Relaxed structures: LiBiF4

Films of LiBiF4 with (001) faces were cut to different thicknesses. Each has the bulk's composition, and bare surfaces. The in-plane lattice was held at the bulk's, and all atoms relaxed.

LiBiF4 (I41/a), relaxed in HSE06:
{"group": "I4_1/a", "origin": 2, "cell": {"a": 5.288, "c": 11.249}, "sites": [["Bi", "4a", 0, 0.25, 0.125], ["F", "16f", 0.159, 0.0264, 0.2954], ["Li", "4b", 0, 0.25, 0.625]]}

LiBiF4 (I41/a), relaxed in PBEsol:
{"group": "I4_1/a", "origin": 2, "cell": {"a": 5.284, "c": 11.187}, "sites": [["Bi", "4a", 0, 0.25, 0.125], ["F", "16f", 0.1599, 0.025, 0.2948], ["Li", "4b", 0, 0.25, 0.625]]}

LiBiF4 (I41/a), relaxed in r2SCAN:
{"group": "I4_1/a", "origin": 2, "cell": {"a": 5.264, "c": 11.239}, "sites": [["Bi", "4a", 0, 0.25, 0.125], ["F", "16f", 0.1579, 0.0243, 0.295], ["Li", "4b", 0, 0.25, 0.625]]}

LiBiF4 (I41/a), relaxed in r2SCAN+D3(BJ)-ATM:
{"group": "I4_1/a", "origin": 2, "cell": {"a": 5.245, "c": 11.22}, "sites": [["Bi", "4a", 0, 0.25, 0.125], ["F", "16f", 0.1576, 0.0233, 0.2948], ["Li", "4b", 0, 0.25, 0.625]]}

The (001) surface of LiBiF4 (I41/a), 5.6 Å film, relaxed in HSE06:
12
Lattice="5.2879 0 0 0 5.2879 0 0 0 17.5919" pbc="T T F"
F 1.585 1.25 6.547
F 3.703 4.038 6.547
Li 2.644 2.644 7.21
Bi 0 0 7.447
F 4.137 1.785 8.228
F 1.151 3.503 8.228
F 1.151 0.859 9.364
F 4.137 4.429 9.364
Bi 0 2.644 10.144
Li 2.644 0 10.382
F 3.703 1.394 11.045
F 1.585 3.894 11.045

The (001) surface of LiBiF4 (I41/a), 5.6 Å film, relaxed in PBEsol:
12
Lattice="5.2843 0 0 0 5.2843 0 0 0 17.5919" pbc="T T F"
F 1.57 1.235 6.527
F 3.714 4.05 6.527
Li 2.642 2.642 7.191
Bi 0 0 7.462
F 4.116 1.793 8.217
F 1.168 3.492 8.217
F 1.168 0.85 9.375
F 4.116 4.435 9.375
Bi 0 2.642 10.13
Li 2.642 0 10.401
F 3.714 1.407 11.065
F 1.57 3.877 11.065

The (001) surface of LiBiF4 (I41/a), 5.6 Å film, relaxed in r2SCAN:
12
Lattice="5.2643 0 0 0 5.2643 0 0 0 17.5919" pbc="T T F"
F 1.612 1.243 6.564
F 3.652 4.022 6.564
Li 2.632 2.632 7.252
Bi 0 0 7.437
F 4.118 1.785 8.242
F 1.147 3.48 8.242
F 1.147 0.847 9.349
F 4.118 4.417 9.349
Bi 0 2.632 10.155
Li 2.632 0 10.34
F 3.652 1.39 11.028
F 1.612 3.875 11.028

The (001) surface of LiBiF4 (I41/a), 8.4 Å film, relaxed in HSE06:
18
Lattice="5.2879 0 0 0 5.2879 0 0 0 20.3885" pbc="T T F"
F 1.585 1.28 6.562
F 3.702 4.008 6.562
Li 2.644 2.644 7.231
Bi 0 0 7.435
F 4.104 1.745 8.269
F 1.184 3.543 8.269
F 1.128 0.801 9.344
F 4.16 4.487 9.344
Li 2.644 0 10.194
Bi 0 2.644 10.194
F 3.445 1.516 11.045
F 1.843 3.772 11.045
F 0.899 1.46 12.12
F 4.389 3.828 12.12
Bi 2.644 2.644 12.953
Li 0 0 13.158
F 3.924 1.058 13.827
F 1.364 4.229 13.827

The (001) surface of LiBiF4 (I41/a), 8.4 Å film, relaxed in PBEsol:
18
Lattice="5.2843 0 0 0 5.2843 0 0 0 20.3885" pbc="T T F"
F 1.577 1.268 6.554
F 3.707 4.017 6.554
Li 2.642 2.642 7.232
Bi 0 0 7.45
F 4.089 1.751 8.276
F 1.195 3.533 8.276
F 1.132 0.803 9.352
F 4.152 4.481 9.352
Li 2.642 0 10.194
Bi 0 2.642 10.194
F 3.445 1.51 11.036
F 1.839 3.775 11.036
F 0.891 1.447 12.112
F 4.393 3.838 12.112
Bi 2.642 2.642 12.939
Li 0 0 13.157
F 3.91 1.065 13.835
F 1.374 4.219 13.835

The (001) surface of LiBiF4 (I41/a), 8.4 Å film, relaxed in r2SCAN:
18
Lattice="5.2643 0 0 0 5.2643 0 0 0 20.3885" pbc="T T F"
F 1.603 1.273 6.574
F 3.661 3.991 6.574
Li 2.632 2.632 7.267
Bi 0 0 7.429
F 4.076 1.744 8.279
F 1.189 3.521 8.279
F 1.129 0.788 9.339
F 4.135 4.477 9.339
Li 2.632 0 10.194
Bi 0 2.632 10.194
F 3.42 1.503 11.049
F 1.845 3.761 11.049
F 0.888 1.444 12.109
F 4.376 3.821 12.109
Bi 2.632 2.632 12.959
Li 0 0 13.122
F 3.905 1.029 13.815
F 1.359 4.235 13.815

The (001) surface of LiBiF4 (I41/a), 11.2 Å film, relaxed in HSE06:
24
Lattice="5.2879 0 0 0 5.2879 0 0 0 23.1852" pbc="T T F"
F 1.577 1.285 6.55
F 3.711 4.003 6.55
Li 2.644 2.644 7.22
Bi 0 0 7.428
F 4.092 1.736 8.262
F 1.196 3.552 8.262
F 1.135 0.802 9.337
F 4.153 4.486 9.337
Li 2.644 0 10.174
Bi 0 2.644 10.189
F 3.472 1.48 11.077
F 1.816 3.808 11.077
F 0.828 1.48 12.108
F 4.46 3.808 12.108
Li 0 0 13.011
Bi 2.644 2.644 12.996
F 3.779 0.802 13.848
F 1.509 4.486 13.848
F 1.448 1.736 14.923
F 3.84 3.552 14.923
Bi 2.644 0 15.757
Li 0 2.644 15.965
F 4.221 1.285 16.635
F 1.067 4.003 16.635

The (001) surface of LiBiF4 (I41/a), 11.2 Å film, relaxed in PBEsol:
24
Lattice="5.2843 0 0 0 5.2843 0 0 0 23.1852" pbc="T T F"
F 1.568 1.273 6.55
F 3.717 4.011 6.55
Li 2.642 2.642 7.228
Bi 0 0 7.452
F 4.076 1.742 8.278
F 1.209 3.542 8.278
F 1.14 0.803 9.353
F 4.145 4.481 9.353
Li 2.642 0 10.19
Bi 0 2.642 10.194
F 3.475 1.474 11.085
F 1.81 3.81 11.085
F 0.833 1.474 12.101
F 4.452 3.81 12.101
Li 0 0 12.995
Bi 2.642 2.642 12.991
F 3.782 0.803 13.832
F 1.502 4.481 13.832
F 1.433 1.742 14.907
F 3.851 3.542 14.907
Bi 2.642 0 15.734
Li 0 2.642 15.957
F 4.21 1.273 16.636
F 1.075 4.011 16.636

The (001) surface of LiBiF4 (I41/a), 11.2 Å film, relaxed in r2SCAN:
24
Lattice="5.2643 0 0 0 5.2643 0 0 0 23.1852" pbc="T T F"
F 1.595 1.278 6.563
F 3.669 3.986 6.563
Li 2.632 2.632 7.257
Bi 0 0 7.424
F 4.064 1.735 8.275
F 1.201 3.53 8.275
F 1.135 0.791 9.333
F 4.13 4.473 9.333
Li 2.632 0 10.171
Bi 0 2.632 10.191
F 3.448 1.462 11.08
F 1.816 3.803 11.08
F 0.816 1.462 12.106
F 4.448 3.803 12.106
Li 0 0 13.014
Bi 2.632 2.632 12.994
F 3.767 0.791 13.853
F 1.497 4.473 13.853
F 1.431 1.735 14.91
F 3.833 3.53 14.91
Bi 2.632 0 15.762
Li 0 2.632 15.928
F 4.227 1.278 16.622
F 1.037 3.986 16.622

The (001) surface of LiBiF4 (I41/a), 11.2 Å film, relaxed in r2SCAN+D3(BJ)-ATM:
24
Lattice="5.245 0 0 0 5.245 0 0 0 23.1852" pbc="T T F"
F 1.594 1.275 6.561
F 3.651 3.97 6.561
Li 2.623 2.623 7.266
Bi 0 0 7.423
F 4.044 1.73 8.281
F 1.201 3.515 8.281
F 1.135 0.788 9.331
F 4.11 4.457 9.331
Li 2.623 0 10.173
Bi 0 2.623 10.193
F 3.434 1.451 11.082
F 1.811 3.794 11.082
F 0.811 1.451 12.103
F 4.434 3.794 12.103
Li 0 0 13.012
Bi 2.623 2.623 12.993
F 3.758 0.788 13.855
F 1.487 4.457 13.855
F 1.421 1.73 14.904
F 3.824 3.515 14.904
Bi 2.623 0 15.762
Li 0 2.623 15.919
F 4.217 1.275 16.624
F 1.029 3.97 16.624
